Orthorhombic Mg2SbPO6 from first principles

This crystal was built from Mg2BiPO6 (Cmcm) by replacing Bi by Sb.

How was it computed?
We optimised the atoms and lattice with plane-wave HSE06 in VASP, keeping the symmetry. For comparison we relaxed it with r2SCAN (VASP) and the machine-learned potential MACE-MPA-0.

Computing times, on virtual CPUs of a shared Intel Xeon server
Method | k-points | One run
HSE06 (VASP) | 2×2×3 | 8.3 min on 16 CPUs
r2SCAN (VASP) | 3×3×4 | 4.1 min on 1 CPU
rSCAN (VASP) | 3×3×4 | 5.2 min on 1 CPU
DD-r2SCANH (VASP) | 2×2×2 | 4 min on 6 CPUs
MACE-MPA-0 | n/a | under 1 s on 1 CPU
One run is the wall time to compute the 20-atom cell from scratch, at fixed geometry with those k-points, plus any analysis of its bands, orbitals and charges, which differs between methods. One run of DD-r2SCANH (VASP) leaves out the run for its permittivity. Semilocal runs correct the energies, forces and stresses of HSE06 (VASP) for a coarse k-mesh, and a single run's time leaves them out.

Spin-orbit coupling is left out of the properties listed below, though the crystal holds Sb. The formation energy's elemental references include orthorhombic P. The HSE06 k-mesh is coarse, which can put its gap about 0.05 eV off.

Where are the atoms?
{"space_group": "Cmcm (No. 63)", "abc_angstrom": [7.801, 11.973, 5.214], "angles": [90, 90, 90], "sites": [["O", "8e", 0.1633, 0, 0], ["O", "8f", 0, 0.3776, 0.0084], ["O", "8g", 0.1611, 0.2319, 0.25], ["Mg", "8g", 0.3053, 0.1011, 0.25], ["P", "4c", 0, 0.3019, 0.25], ["Sb", "4c", 0, 0.0864, 0.75]]}

What does the calculation predict?
Property | HSE06 | r2SCAN | MACE-MPA-0
Band gap (eV) | 4.58 | 3.82 | n/a
Formation energy (eV/atom) | −2.443 | −2.573 | −2.488
Volume per atom (Å³) | 12.17 | 12.08 | 12.61
Bulk modulus (GPa) | n/a | n/a | 80
Harmonic-mean electron mass (m_e) | n/a | 0.883 | n/a

In HSE06 the gap is nearly direct. SOGGA11 in the program VASP disagrees on the harmonic-mean electron mass, giving 1.144 m_e. The hybrid DD-r2SCANH in the program VASP disagrees on the band gap, giving 5.91 eV.

What is known of its stability?
At 0 K, MACE-MPA-0 finds no imaginary vibration in a supercell of 40 atoms.